Relaxed structures: KNi2Se2

Biaxial strain was applied to KNi2Se2 in the (001) plane. Positive strain is tensile. The atoms and the rest of the lattice relaxed, so that the only stress is the imposed one.

KNi2Se2 (I4/mmm), relaxed in AM05 (VASP):
{"group": "I4/mmm", "cell": {"a": 3.88, "c": 12.984}, "sites": [["K", "2a", 0, 0, 0], ["Ni", "4d", 0, 0.5, 0.25], ["Se", "4e", 0, 0, 0.3515]]}

KNi2Se2 (I4/mmm), -2% biaxial strain in the (001) plane, relaxed in PBEsol (our DFT code):
{"group": "I4/mmm", "cell": {"a": 3.795, "c": 13.187}, "sites": [["K", "2a", 0, 0, 0], ["Ni", "4d", 0, 0.5, 0.25], ["Se", "4e", 0, 0, 0.3537]]}

KNi2Se2 (I4/mmm), -2% biaxial strain in the (001) plane, relaxed in AM05 (VASP):
{"group": "I4/mmm", "cell": {"a": 3.803, "c": 13.366}, "sites": [["K", "2a", 0, 0, 0], ["Ni", "4d", 0, 0.5, 0.25], ["Se", "4e", 0, 0, 0.3521]]}

KNi2Se2 (I4/mmm), -1% biaxial strain in the (001) plane, relaxed in PBEsol (our DFT code):
{"group": "I4/mmm", "cell": {"a": 3.834, "c": 12.991}, "sites": [["K", "2a", 0, 0, 0], ["Ni", "4d", 0, 0.5, 0.25], ["Se", "4e", 0, 0, 0.3535]]}

KNi2Se2 (I4/mmm), -1% biaxial strain in the (001) plane, relaxed in AM05 (VASP):
{"group": "I4/mmm", "cell": {"a": 3.841, "c": 13.169}, "sites": [["K", "2a", 0, 0, 0], ["Ni", "4d", 0, 0.5, 0.25], ["Se", "4e", 0, 0, 0.3518]]}

KNi2Se2 (I4/mmm), +1% biaxial strain in the (001) plane, relaxed in PBEsol (our DFT code):
{"group": "I4/mmm", "cell": {"a": 3.911, "c": 12.619}, "sites": [["K", "2a", 0, 0, 0], ["Ni", "4d", 0, 0.5, 0.25], ["Se", "4e", 0, 0, 0.3528]]}

KNi2Se2 (I4/mmm), +1% biaxial strain in the (001) plane, relaxed in AM05 (VASP):
{"group": "I4/mmm", "cell": {"a": 3.919, "c": 12.806}, "sites": [["K", "2a", 0, 0, 0], ["Ni", "4d", 0, 0.5, 0.25], ["Se", "4e", 0, 0, 0.351]]}

KNi2Se2 (I4/mmm), +2% biaxial strain in the (001) plane, relaxed in PBEsol (our DFT code):
{"group": "I4/mmm", "cell": {"a": 3.95, "c": 12.446}, "sites": [["K", "2a", 0, 0, 0], ["Ni", "4d", 0, 0.5, 0.25], ["Se", "4e", 0, 0, 0.3523]]}

KNi2Se2 (I4/mmm), +2% biaxial strain in the (001) plane, relaxed in AM05 (VASP):
{"group": "I4/mmm", "cell": {"a": 3.958, "c": 12.638}, "sites": [["K", "2a", 0, 0, 0], ["Ni", "4d", 0, 0.5, 0.25], ["Se", "4e", 0, 0, 0.3505]]}

KNi2Se2 (I4/mmm), +2% biaxial strain in the (001) plane, relaxed in r2SCAN (our DFT code):
{"group": "I4/mmm", "cell": {"a": 3.994, "c": 12.688}, "sites": [["K", "2a", 0, 0, 0], ["Ni", "4d", 0, 0.5, 0.25], ["Se", "4e", 0, 0, 0.3497]]}

KNi2Se2 (I4/mmm), +2% biaxial strain in the (001) plane, other dimensions held, relaxed in PBEsol (our DFT code):
{"group": "I4/mmm", "cell": {"a": 3.95, "c": 12.801}, "sites": [["K", "2a", 0, 0, 0], ["Ni", "4d", 0, 0.5, 0.25], ["Se", "4e", 0, 0, 0.3503]]}

KNi2Se2 (I4/mmm), +2% biaxial strain in the (001) plane, other dimensions held, relaxed in AM05 (VASP):
{"group": "I4/mmm", "cell": {"a": 3.958, "c": 12.984}, "sites": [["K", "2a", 0, 0, 0], ["Ni", "4d", 0, 0.5, 0.25], ["Se", "4e", 0, 0, 0.3485]]}
